Relaxed structures: TaNi3

In TaNi3, one Ni atom in 24 was replaced by Fe or Cu. All runs used one cell of 32 atoms, in which the atoms and the lattice relaxed.

TaNi3 (Pm-3n), relaxed in r2SCAN+rVV10:
{"group": "Pm-3n", "cell": {"a": 4.595}, "sites": [["Ni", "6c", 0, 0.5, 0.25], ["Ta", "2a", 0, 0, 0]]}

Fe substituting for Ni in TaNi3 (Pm-3n), 1 in 24, spin-polarized, relaxed in r2SCAN:
{"group": "I-4m2", "cell": {"a": 9.256, "c": 9.194}, "sites": [["Fe", "2d", 0, 0.5, 0.75], ["Ni", "2a", 0, 0, 0], ["Ni", "2b", 0, 0, 0.5], ["Ni", "2c", 0, 0.5, 0.25], ["Ni", "4e", 0, 0, 0.2508], ["Ni", "4f", 0, 0.5, 0.5043], ["Ni", "16j", 0.125, 0.2536, 0.1253], ["Ni", "16j", 0.1253, 0.2547, 0.6241], ["Ta", "8i", 0, 0.2426, 0.8758], ["Ta", "8i", 0, 0.2483, 0.3747]]}

Fe substituting for Ni in TaNi3 (Pm-3n), 1 in 24, spin-polarized, relaxed in PBEsol:
{"group": "I-4m2", "cell": {"a": 9.217, "c": 9.178}, "sites": [["Fe", "2d", 0, 0.5, 0.75], ["Ni", "2a", 0, 0, 0], ["Ni", "2b", 0, 0, 0.5], ["Ni", "2c", 0, 0.5, 0.25], ["Ni", "4e", 0, 0, 0.2506], ["Ni", "4f", 0, 0.5, 0.5034], ["Ni", "16j", 0.125, 0.2528, 0.1245], ["Ni", "16j", 0.1252, 0.2544, 0.6231], ["Ta", "8i", 0, 0.2447, 0.8746], ["Ta", "8i", 0, 0.2486, 0.3741]]}

Fe substituting for Ni in TaNi3 (Pm-3n), 1 in 24, spin-polarized, relaxed in r2SCAN+rVV10:
{"group": "I-4m2", "cell": {"a": 9.227, "c": 9.167}, "sites": [["Fe", "2d", 0, 0.5, 0.75], ["Ni", "2a", 0, 0, 0], ["Ni", "2b", 0, 0, 0.5], ["Ni", "2c", 0, 0.5, 0.25], ["Ni", "4e", 0, 0, 0.2508], ["Ni", "4f", 0, 0.5, 0.5042], ["Ni", "16j", 0.125, 0.2535, 0.1253], ["Ni", "16j", 0.1253, 0.2546, 0.6241], ["Ta", "8i", 0, 0.2428, 0.8758], ["Ta", "8i", 0, 0.2483, 0.3747]]}

Cu substituting for Ni in TaNi3 (Pm-3n), 1 in 24, relaxed in r2SCAN:
{"group": "I-4m2", "cell": {"a": 9.235, "c": 9.209}, "sites": [["Cu", "2d", 0, 0.5, 0.75], ["Ni", "2a", 0, 0, 0], ["Ni", "2b", 0, 0, 0.5], ["Ni", "2c", 0, 0.5, 0.25], ["Ni", "4e", 0, 0, 0.2503], ["Ni", "4f", 0, 0.5, 0.5009], ["Ni", "16j", 0.125, 0.2514, 0.6266], ["Ni", "16j", 0.1251, 0.2513, 0.126], ["Ta", "8i", 0, 0.2461, 0.8771], ["Ta", "8i", 0, 0.2496, 0.3759]]}

Cu substituting for Ni in TaNi3 (Pm-3n), 1 in 24, relaxed in PBEsol:
{"group": "I-4m2", "cell": {"a": 9.21, "c": 9.185}, "sites": [["Cu", "2d", 0, 0.5, 0.75], ["Ni", "2a", 0, 0, 0], ["Ni", "2b", 0, 0, 0.5], ["Ni", "2c", 0, 0.5, 0.25], ["Ni", "4e", 0, 0, 0.2503], ["Ni", "4f", 0, 0.5, 0.5009], ["Ni", "16j", 0.125, 0.2513, 0.6265], ["Ni", "16j", 0.1251, 0.2512, 0.126], ["Ta", "8i", 0, 0.2462, 0.877], ["Ta", "8i", 0, 0.2496, 0.3759]]}

Cu substituting for Ni in TaNi3 (Pm-3n), 1 in 24, relaxed in r2SCAN+rVV10:
{"group": "I-4m2", "cell": {"a": 9.206, "c": 9.181}, "sites": [["Cu", "2d", 0, 0.5, 0.75], ["Ni", "2a", 0, 0, 0], ["Ni", "2b", 0, 0, 0.5], ["Ni", "2c", 0, 0.5, 0.25], ["Ni", "4e", 0, 0, 0.2503], ["Ni", "4f", 0, 0.5, 0.5009], ["Ni", "16j", 0.125, 0.2514, 0.6265], ["Ni", "16j", 0.1251, 0.2513, 0.126], ["Ta", "8i", 0, 0.2462, 0.877], ["Ta", "8i", 0, 0.2496, 0.3759]]}

Cu substituting for Ni in TaNi3 (Pm-3n), 1 in 24, relaxed in HSE06:
{"group": "I-4m2", "cell": {"a": 9.222, "c": 9.2}, "sites": [["Cu", "2d", 0, 0.5, 0.75], ["Ni", "2a", 0, 0, 0], ["Ni", "2b", 0, 0, 0.5], ["Ni", "2c", 0, 0.5, 0.25], ["Ni", "4e", 0, 0, 0.2504], ["Ni", "4f", 0, 0.5, 0.5008], ["Ni", "16j", 0.125, 0.252, 0.6262], ["Ni", "16j", 0.125, 0.2516, 0.1259], ["Ta", "8i", 0, 0.2451, 0.8772], ["Ta", "8i", 0, 0.2494, 0.3757]]}
